TaCu2Ga (Fm-3m)

This crystal was derived from TaNi2Ga (Fm-3m) by replacing Ni by Cu.

How was it computed?
Structure relaxed by PBEsol in the program VASP. Relaxed separately: the machine-learned potential PET-OMAD-S and LDA (GPAW).

Computing times, on virtual CPUs of a shared Intel Xeon server
Method | k-points | One run
PBEsol (VASP) | 11×11×11 | not given
LDA (GPAW) | 11×11×11 | 46 s on 2 CPUs
rSCAN (GPAW) | 11×11×11 | 2.3 min on 2 CPUs
PET-OMAD-S | n/a | under 1 s on 1 CPU
One run is the wall time to compute the 4-atom cell from scratch, at fixed geometry with those k-points, plus any analysis of its bands, orbitals and charges, which differs between methods.

The thermal expansion is from quasi-harmonic theory to first order, for the perfect crystal. Against 85 measured crystals, PBEsol's mean coefficient was typically 8% off in insulators and 12% in metals, mostly too low, and one time in ten a quarter off or more. The phonons were computed in supercells, with k-meshes of their own and a smearing of 0.3 eV. The heat capacity is that of harmonic phonons and any free electrons at the static lattice, with the work of expansion. Against 97 measured crystals, PBEsol's heat capacity was typically 1.5% off, and one time in ten 5% or more.

Where are the atoms?
The crystal is cubic, Fm-3m (No. 225), with a = 6.026 Å. Its sites are Cu 8c (1/4, 1/4, 1/4); Ga 4a (0, 0, 0); Ta 4b (0, 0, 1/2).

What is known of its stability?
At 0 K, PBEsol finds no imaginary vibration at the zone centre, though PET-OMAD-S finds almost no stiffness against one strain. In PBEsol it is unstable against its elements.

What does the calculation predict?
Formation energy (eV/atom): PBEsol gives 0.085, LDA gives 0.073
Volume per atom (Å³): PBEsol gives 13.68, PET-OMAD-S gives 13.63, LDA gives 13.32
Mean linear thermal expansion coefficient at 300 K (10⁻⁶/K): PBEsol gives 12.5
Heat capacity at constant pressure at 300 K (J/(K·mol of atoms)): PBEsol gives 24.8

It has no band gap in PBEsol, and the states at the Fermi level are mainly Ta d.